Magnetic moments of Mg3CoZn9Si5 (P-62m)

The starting structure is that of Mg3FeAl9Si5 (P-62m), with Fe replaced by Co, and Al replaced by Zn.

VASP relaxed the atoms and the lattice in PBE, with PBE PAW potentials (Mg, Si, Co, Zn), a 520 eV cutoff, Gaussian smearing of 0.1 eV and 4×4×5 k-points along the computed cell's own vectors. The spins are collinear and spin–orbit coupling is left out, so no moment has an orbital part. An atom's moment is the part within a sphere round it, so the atoms' moments needn't add up to the cell's.

Computing times, on virtual CPUs of a shared Intel Xeon server
Method | k-points | Work | Runs | Total CPU time
PBE (VASP) | 4×4×5 | 1 cell of 18 atoms, relaxed | 4 | 56 min
A total includes any relaxation, mostly from another method's geometry, and further runs for band edges, spin states, other properties or references, whose cells and meshes can differ.

A machine-learned potential finds that the relaxed structure, once disturbed, distorts and gains about 12 meV per atom or more. The atoms moved far, or the cell changed much in shape, as it relaxed. So its bonds may not be those of the starting structure. The PBE formation energy is against the pure elements, each relaxed by the same method, and has no fitted corrections. In a test on known compounds, such values lay typically 0.05 eV per atom from measured enthalpies, and over 0.18 in one case of ten.

The crystal is hexagonal, P-62m (No. 189), with a = 7.273 Å, c = 6.181 Å. These and the sites are of the conventional cell, and the computed one has 18 atoms.

Element | Site | Position | Spin moment in PBE (μB)
Mg | 3g | 0, 0.3931, 1/2 | 0.00
Si | 4h | 1/3, 2/3, 0.2000 | 0.00
Si | 1b | 0, 0, 1/2 | 0.00
Co | 1a | 0, 0, 0 | 0.00
Zn | 3f | 0, 0.3385, 0 | 0.00
Zn | 6i | 0, 0.7209, 0.2438 | 0.00

Net spin moment of the 18-atom cell: PBE gives 0.00 μB
Formation energy: PBE gives 0.025 eV/atom
Volume: PBE gives 15.73 Å³ per atom

In PBE the state given has no atom with a moment of 0.1 μB or more, and no gap or one of under 0.1 eV. Its spins started with sizes of 2.5 μB on Co. The crystal was relaxed from a start with parallel spins. No antiparallel start was tried, and one might keep its moments. The relaxation kept the symmetry of the atoms and their starting spins. Any distortions of under 0.02 Å were then averaged out.

As the formation energy is positive, the crystal is unstable against its elements in this method.